Crystal record: ScVCl6 (P-31m)

The starting structure is that of ZrCl3 (P6_3/mcm), with Zr replaced by equal parts of Sc and V in one ordered arrangement.

Method
We optimised the atoms and lattice with plane-wave PBE+D3(BJ), keeping the symmetry.

Computing times, on virtual CPUs of a shared Intel Xeon (Granite Rapids) server
Method | k-points | One run
PBE+D3(BJ) | 7×7×6 | 2.1 min on 1 CPU
r2SCAN | 7×7×6 | 2.9 min on 1 CPU
HSE06 | 4×4×3 | 2.9 min on 2 CPUs
One run is the wall time to compute the 8-atom cell from scratch, at fixed geometry with those k-points, plus any analysis of its bands, orbitals and charges, which differs between methods.

The density of states is a broadened average over interpolated bands, and can be 20% or more from the value at the Fermi level itself. The spins were started parallel, and another order may lie lower.

Properties
Property | PBE+D3(BJ)
Formation energy (eV/atom) | −1.738
Spin moment per atom (μB) | 0.25
Volume per atom (Å³) | 25.13
Density of states at E_F (states/eV per atom) | 0.73

It has no band gap in PBE+D3(BJ), and the states at the Fermi level are mainly V d.

Structure
The crystal is trigonal (P-31m). Its primitive cell in fractional coordinates:
a, b, c = 6.182, 6.182, 6.072 Å; α, β, γ = 90°, 90°, 120°
Cl 0.6924 0 0.7355
Cl 0.6924 0.6924 0.2645
Cl 0.3076 0 0.2645
Cl 0.3076 0.3076 0.7355
Cl 0 0.6924 0.7355
Cl 0 0.3076 0.2645
Sc 0 0 0
V 0 0 0.5